Relaxed structures: IrIn2BiO8

One point defect at a time was put into IrIn2BiO8: O vacancy (next to 1 Bi and 2 In); O vacancy (next to 1 Bi, 1 In and 1 Ir); O interstitial. The perfect cell has 24 atoms. Its lattice was held, and the atoms relaxed.

IrIn2BiO8 (Cmmm), spin-polarized, not the ground state, relaxed in r2SCAN:
{"group": "Cmmm", "cell": {"a": 6.732, "b": 6.913, "c": 6.536}, "sites": [["Bi", "2a", 0, 0, 0], ["In", "4l", 0, 0.5, 0.2564], ["Ir", "2d", 0, 0, 0.5], ["O", "4g", 0.1922, 0.5, 0], ["O", "4h", 0.2145, 0.5, 0.5], ["O", "8n", 0, 0.1839, 0.2697]]}

A neutral O vacancy (next to 1 Bi and 2 In) in IrIn2BiO8 (Cmmm), 24-atom cell, spin-polarized, not the ground state, relaxed in r2SCAN:
23
Lattice="6.7322 0 0 0 -6.9131 0 -3.3661 3.4565 -6.536" pbc="T T T"
In 3.299 0.001 -4.871
In 0.203 -3.463 -4.77
O 0.031 -1.306 -4.81
O 0.008 1.297 -4.816
O 3.223 -2.174 -4.716
O 3.248 2.174 -4.725
O -1.436 -3.447 -3.358
O 4.82 -0.017 -3.407
Ir 3.371 -3.459 -3.252
Ir 0.005 -0.003 -3.289
O 1.93 0.009 -3.183
O 1.453 -3.474 -3.134
O -0.143 -5.63 -1.825
O -0.118 -1.283 -1.816
In 3.569 -0.006 -1.771
O 3.397 -4.762 -1.731
In -0.067 -3.456 -1.67
O 3.374 -2.16 -1.725
Bi 0.126 -6.902 -0.003
O 1.273 -3.503 -0.003
Bi 3.349 -3.466 -0.003
O 5.411 -3.445 -0.003
O 4.638 -0.002 -0.003

A neutral O vacancy (next to 1 Bi and 2 In) in IrIn2BiO8 (Cmmm), 24-atom cell, spin-polarized, not the ground state, relaxed in PBEsol (doubtful):
23
Lattice="6.7368 0 0 0 -6.9236 0 -3.3684 3.4618 -6.5476" pbc="T T T"
In 3.357 0.045 -4.89
In 0.128 -3.498 -4.762
O 0.099 -1.318 -4.752
O -0.07 1.272 -4.82
O 3.386 2.218 -4.768
O 3.188 -2.144 -4.66
O 4.826 -0.102 -3.376
Ir 3.377 -3.459 -3.255
O -1.436 -3.372 -3.318
Ir 0.009 0.002 -3.298
O 1.458 -3.563 -3.177
O 1.933 0.089 -3.235
O -0.18 -5.606 -1.893
O 3.467 -4.78 -1.801
O 0.018 -1.243 -1.785
In 3.496 -0.036 -1.791
In -0.012 -3.416 -1.663
O 3.299 -2.19 -1.733
O 4.538 -6.895 -0.003
Bi 6.732 -6.792 -0.003
O 1.281 -3.771 -0.003
Bi 3.376 -3.525 -0.003
O 5.461 -3.389 -0.003

A neutral O vacancy (next to 1 Bi and 2 In) in IrIn2BiO8 (Cmmm), 24-atom cell, spin-polarized, not the ground state, relaxed in HSE06:
23
Lattice="6.7035 0 0 0 -6.909 0 -3.3517 3.4545 -6.4864" pbc="T T T"
O 0.014 -1.3 -4.796
In 3.28 -0.004 -4.835
O 0.019 1.291 -4.799
In 0.22 -3.459 -4.734
O 3.212 -2.181 -4.684
O 3.211 2.172 -4.685
O 4.806 -0.003 -3.389
O -1.44 -3.459 -3.342
Ir 0.009 -0.004 -3.265
Ir 3.36 -3.459 -3.227
O 1.912 -0.004 -3.15
O 1.455 -3.457 -3.102
O -0.14 -5.636 -1.808
O -0.14 -1.282 -1.807
In 3.572 -0.005 -1.758
O 3.366 -4.754 -1.696
In -0.072 -3.459 -1.656
O 3.37 -2.163 -1.693
O 4.633 -6.905 -0.003
O 1.28 -3.458 -0.003
Bi 3.331 -3.461 -0.003
O 5.371 -3.452 -0.003
Bi 0.142 -0.004 -0.003

A neutral O vacancy (next to 1 Bi, 1 In and 1 Ir) in IrIn2BiO8 (Cmmm), 24-atom cell, spin-polarized, not the ground state, relaxed in r2SCAN:
23
Lattice="6.7322 0 0 0 -6.9131 0 -3.3661 3.4565 -6.536" pbc="T T T"
Bi 0 0.566 -6.457
O -1.265 3.267 -6.527
O 1.265 3.267 -6.527
Bi 3.366 3.34 -6.456
In 0 -3.189 -4.883
In 3.366 -0.09 -4.938
O 3.366 -2.242 -4.791
O 0 -1.139 -4.787
O 3.366 2.088 -4.706
O -1.409 -3.533 -3.315
O 1.409 -3.533 -3.315
Ir 3.366 -3.467 -3.254
O 1.899 0.068 -3.3
O 4.833 0.068 -3.3
Ir 0 -0.118 -3.167
O 3.366 -2.051 -1.94
O 0 -1.372 -1.77
O 0 -5.782 -1.67
O 3.366 -4.564 -1.656
In 0 -3.626 -1.675
In 3.366 0.198 -1.694
O 1.315 -3.538 -0.044
O 5.417 -3.538 -0.044

A neutral O vacancy (next to 1 Bi, 1 In and 1 Ir) in IrIn2BiO8 (Cmmm), 24-atom cell, spin-polarized, not the ground state, relaxed in PBEsol:
23
Lattice="6.7368 0 0 0 -6.9236 0 -3.3684 3.4618 -6.5476" pbc="T T T"
Bi 0 0.587 -6.479
O -1.247 3.223 -6.531
O 1.247 3.223 -6.531
Bi 3.368 3.319 -6.474
In 0 -3.183 -4.886
In 3.368 -0.095 -4.938
O 3.368 -2.255 -4.79
O 0 -1.127 -4.803
O 3.368 2.092 -4.672
O -1.415 -3.537 -3.314
O 1.415 -3.537 -3.314
Ir 3.368 -3.466 -3.263
O 1.9 0.082 -3.304
O 4.837 0.082 -3.304
Ir 0 -0.106 -3.183
O 3.368 -2.047 -1.969
O 0 -1.379 -1.816
O 0 -5.794 -1.693
O 3.368 -4.555 -1.659
In 0 -3.636 -1.673
In 3.368 0.216 -1.69
O 1.31 -3.536 -0.038
O 5.427 -3.536 -0.038

A neutral O vacancy (next to 1 Bi, 1 In and 1 Ir) in IrIn2BiO8 (Cmmm), 24-atom cell, spin-polarized, not the ground state, relaxed in HSE06:
23
Lattice="6.7035 0 0 0 -6.909 0 -3.3517 3.4545 -6.4864" pbc="T T T"
O -1.277 3.279 -6.478
O 1.277 3.279 -6.478
Bi 0 0.554 -6.418
Bi 3.352 3.35 -6.402
In 3.352 -0.088 -4.908
In 0 -3.178 -4.848
O 3.352 -2.243 -4.773
O 0 -1.142 -4.733
O 3.352 2.095 -4.707
O -1.409 -3.533 -3.297
O 1.409 -3.533 -3.297
O 1.881 0.068 -3.269
O 4.822 0.068 -3.269
Ir 3.352 -3.465 -3.232
Ir 0 -0.126 -3.128
O 3.352 -2.062 -1.925
O 3.352 -4.561 -1.653
In 0 -3.631 -1.663
O 0 -1.358 -1.726
In 3.352 0.2 -1.68
O 0 -5.79 -1.632
O 1.316 -3.543 -0.047
O 5.388 -3.543 -0.047

A neutral O interstitial in IrIn2BiO8 (Cmmm), 24-atom cell, spin-polarized, not the ground state, relaxed in r2SCAN:
25
Lattice="6.7322 0 0 0 -6.9131 0 -3.3661 3.4565 -6.536" pbc="T T T"
O -1.232 -2.839 -6.518
Bi 0.128 -0.296 -6.518
O 2.202 -0.252 -6.518
O -2.036 0.338 -6.518
O -1.642 1.747 -6.518
Bi -3.254 3.358 -6.518
O 1.344 3.431 -6.518
In 0.013 -3.622 -4.902
In 3.309 -0.06 -4.762
O 3.397 -2.256 -4.737
O 0.208 1.117 -4.747
O 3.193 2.122 -4.728
O 0.018 -1.396 -4.647
O -1.431 -3.655 -3.348
Ir 3.363 -3.54 -3.256
O 4.802 0.001 -3.277
O 1.436 -3.456 -3.222
O 1.935 -0.198 -3.152
Ir -0.004 -0.084 -3.243
O 3.384 -4.853 -1.852
O 0.031 -5.712 -1.762
O 3.575 -2.34 -1.752
O -0.173 -1.335 -1.771
In -0.058 -3.516 -1.737
In 3.379 -0.166 -1.597

A neutral O interstitial in IrIn2BiO8 (Cmmm), 24-atom cell, spin-polarized, not the ground state, relaxed in PBEsol (doubtful):
25
Lattice="6.7368 0 0 0 -6.9236 0 -3.3684 3.4618 -6.5476" pbc="T T T"
Bi -3.275 -3.443 -6.529
O 1.289 -3.388 -6.529
O -1.21 -2.677 -6.529
Bi 0.095 -0.519 -6.529
O 2.239 -0.391 -6.529
O -2.003 0.502 -6.529
O -1.578 1.88 -6.529
In -0.022 -3.722 -4.924
In 3.297 0 -4.779
O 0.228 1.047 -4.764
O 3.178 2.155 -4.766
O 3.409 -2.222 -4.659
O 0.04 -1.471 -4.539
O -1.438 -3.673 -3.361
Ir 3.36 -3.562 -3.27
O 4.806 -0.017 -3.282
O 1.438 -3.479 -3.229
Ir -0.009 -0.1 -3.241
O 1.93 -0.212 -3.15
O 3.408 -4.933 -1.972
O 0.041 -5.683 -1.851
In -0.072 -3.461 -1.731
O 3.596 -2.415 -1.747
O -0.191 -1.307 -1.745
In 3.347 -0.26 -1.586
